Relaxed structures: Hg5SSe2Te2

In Hg5SSe2Te2, every Hg atom was replaced by Zn or Cd. Each began in the structure of Hg5SSe2Te2, and the atoms and the lattice relaxed within its symmetry.

Zn5SSe2Te2 (R3m), relaxed in PBE (VASP):
{"group": "R3m", "cell": {"a": 4.148, "c": 50.756}, "sites": [["S", "3a", 0, 0, 0.4518], ["Se", "3a", 0, 0, 0.6505], ["Se", "3a", 0, 0, 0.847], ["Te", "3a", 0, 0, 0.0519], ["Te", "3a", 0, 0, 0.2483], ["Zn", "3a", 0, 0, 0.1958], ["Zn", "3a", 0, 0, 0.4055], ["Zn", "3a", 0, 0, 0.6018], ["Zn", "3a", 0, 0, 0.798], ["Zn", "3a", 0, 0, 0.9994]]}

Cd5SSe2Te2 (R3m), relaxed in PBE (VASP):
{"group": "R3m", "cell": {"a": 4.465, "c": 54.741}, "sites": [["Cd", "3a", 0, 0, 0.1959], ["Cd", "3a", 0, 0, 0.4053], ["Cd", "3a", 0, 0, 0.6017], ["Cd", "3a", 0, 0, 0.798], ["Cd", "3a", 0, 0, 0.9994], ["S", "3a", 0, 0, 0.4521], ["Se", "3a", 0, 0, 0.6506], ["Se", "3a", 0, 0, 0.8471], ["Te", "3a", 0, 0, 0.0516], ["Te", "3a", 0, 0, 0.2481]]}

Cd5SSe2Te2 (R3m), held on the lattice of Hg5SSe2Te2, relaxed in PBE (VASP):
{"group": "R3m", "cell": {"a": 4.507, "c": 55.272}, "sites": [["Cd", "3a", 0, 0, 0.0005], ["Cd", "3a", 0, 0, 0.2019], ["Cd", "3a", 0, 0, 0.3983], ["Cd", "3a", 0, 0, 0.5948], ["Cd", "3a", 0, 0, 0.804], ["S", "3a", 0, 0, 0.548], ["Se", "3a", 0, 0, 0.1528], ["Se", "3a", 0, 0, 0.3494], ["Te", "3a", 0, 0, 0.7518], ["Te", "3a", 0, 0, 0.9483]]}
